Relaxed structures: RuAl3

Films of RuAl3 were cut with (001) or (100) faces. Each has the bulk's composition, and bare surfaces. The in-plane lattice was held at the bulk's, and all atoms relaxed.

RuAl3 (P42/mnm), relaxed in TM (VASP):
{"group": "P4_2/mnm", "cell": {"a": 6.496, "c": 6.467}, "sites": [["Al", "4c", 0, 0.5, 0], ["Al", "8j", 0.1553, 0.8447, 0.2367], ["Ru", "4f", 0.1561, 0.1561, 0]]}

The (001) surface of RuAl3 (P42/mnm), 9.8 Å film, relaxed in r2SCAN (VASP):
24
Lattice="6.4902 0 0 0 6.4902 0 0 0 22.6073" pbc="T T F"
Al 5.517 0.973 6.722
Al 0.973 5.517 6.722
Al 3.245 0 7.978
Al 0 3.245 7.978
Ru 1.033 1.033 8.079
Ru 5.457 5.457 8.079
Al 5.497 0.993 9.591
Al 0.993 5.497 9.591
Al 2.262 2.262 9.744
Al 4.228 4.228 9.744
Al 3.245 0 11.304
Ru 4.273 2.217 11.304
Al 0 3.245 11.304
Ru 2.217 4.273 11.304
Al 2.262 2.262 12.863
Al 4.228 4.228 12.863
Al 5.497 0.993 13.016
Al 0.993 5.497 13.016
Ru 1.033 1.033 14.529
Ru 5.457 5.457 14.529
Al 3.245 0 14.63
Al 0 3.245 14.63
Al 5.517 0.973 15.885
Al 0.973 5.517 15.885

The (001) surface of RuAl3 (P42/mnm), 9.8 Å film, relaxed in PBEsol (GPAW):
24
Lattice="6.4945 0 0 0 6.4945 0 0 0 22.6073" pbc="T T F"
Al 5.502 0.992 6.718
Al 0.992 5.502 6.718
Al 3.247 0 7.991
Al 0 3.247 7.991
Ru 1.028 1.028 8.082
Ru 5.467 5.467 8.082
Al 5.501 0.993 9.602
Al 0.993 5.501 9.602
Al 2.261 2.261 9.738
Al 4.233 4.233 9.738
Al 3.247 0 11.304
Ru 4.268 2.226 11.304
Al 0 3.247 11.304
Ru 2.226 4.268 11.304
Al 2.261 2.261 12.869
Al 4.233 4.233 12.869
Al 5.501 0.993 13.006
Al 0.993 5.501 13.006
Ru 1.028 1.028 14.525
Ru 5.467 5.467 14.525
Al 3.247 0 14.616
Al 0 3.247 14.616
Al 5.502 0.992 15.889
Al 0.992 5.502 15.889

The (001) surface of RuAl3 (P42/mnm), 9.8 Å film, relaxed in TM (VASP):
24
Lattice="6.4959 0 0 0 6.4959 0 0 0 22.6073" pbc="T T F"
Al 5.495 1.001 6.758
Al 1.001 5.495 6.758
Al 3.248 0 8.061
Ru 1.026 1.026 8.099
Al 0 3.248 8.061
Ru 5.469 5.469 8.099
Al 5.508 0.988 9.623
Al 0.988 5.508 9.623
Al 2.262 2.262 9.748
Al 4.234 4.234 9.748
Al 3.248 0 11.304
Ru 4.266 2.23 11.304
Al 0 3.248 11.304
Ru 2.23 4.266 11.304
Al 2.262 2.262 12.86
Al 4.234 4.234 12.86
Al 5.508 0.988 12.984
Al 0.988 5.508 12.984
Al 3.248 0 14.546
Ru 1.026 1.026 14.508
Al 0 3.248 14.546
Ru 5.469 5.469 14.508
Al 5.495 1.001 15.85
Al 1.001 5.495 15.85

The (100) surface of RuAl3 (P42/mnm), 9.7 Å film, relaxed in r2SCAN (VASP):
24
Lattice="6.4902 0 0 0 6.5465 0 0 0 21.5229" pbc="T T F"
Ru 1.031 0 6.647
Al 5.57 1.89 6.903
Al 5.57 4.656 6.903
Al 3.337 0 7.333
Al 3.032 3.273 7.392
Ru 5.482 0 8.539
Al 1.135 1.489 8.568
Al 1.135 5.057 8.568
Al 4.226 1.738 9.709
Al 4.226 4.808 9.709
Ru 2.211 3.273 9.781
Al 0 0 10.761
Al 0 3.273 10.761
Ru 4.279 3.273 11.741
Al 2.264 1.738 11.813
Al 2.264 4.808 11.813
Ru 1.008 0 12.984
Al 5.355 1.489 12.955
Al 5.355 5.057 12.955
Al 3.458 3.273 14.131
Al 3.153 0 14.19
Al 0.92 1.89 14.62
Al 0.92 4.656 14.62
Ru 5.459 0 14.876

The (100) surface of RuAl3 (P42/mnm), 9.7 Å film, relaxed in PBEsol (GPAW):
24
Lattice="6.4945 0 0 0 6.5352 0 0 0 21.5229" pbc="T T F"
Ru 1.025 0 6.654
Al 5.607 1.892 6.894
Al 5.607 4.644 6.894
Al 3.345 0 7.324
Al 3.025 3.268 7.376
Ru 5.497 0 8.529
Al 1.147 1.484 8.586
Al 1.147 5.051 8.586
Al 4.232 1.726 9.706
Al 4.232 4.809 9.706
Ru 2.227 3.268 9.786
Al 0 0 10.761
Al 0 3.268 10.761
Ru 4.268 3.268 11.737
Al 2.262 1.726 11.817
Al 2.262 4.809 11.817
Al 5.348 1.484 12.937
Al 5.348 5.051 12.937
Ru 0.997 0 12.994
Al 3.47 3.268 14.147
Al 3.149 0 14.199
Al 0.888 1.892 14.629
Al 0.888 4.644 14.629
Ru 5.469 0 14.869

The (100) surface of RuAl3 (P42/mnm), 9.7 Å film, relaxed in TM (VASP):
24
Lattice="6.4959 0 0 0 6.4681 0 0 0 21.5229" pbc="T T F"
Ru 1.034 0 6.638
Al 5.599 1.885 6.909
Al 5.599 4.583 6.909
Al 3.346 0 7.353
Al 3.016 3.234 7.376
Ru 5.51 0 8.526
Al 1.147 1.464 8.59
Al 1.147 5.005 8.59
Al 4.234 1.705 9.706
Al 4.234 4.764 9.706
Ru 2.23 3.234 9.791
Al 0 0 10.761
Al 0 3.234 10.761
Ru 4.266 3.234 11.732
Al 2.261 1.705 11.817
Al 2.261 4.764 11.817
Al 5.349 1.464 12.933
Al 5.349 5.005 12.933
Ru 0.985 0 12.997
Al 3.48 3.234 14.147
Al 3.15 0 14.17
Al 0.897 1.885 14.614
Al 0.897 4.583 14.614
Ru 5.462 0 14.885
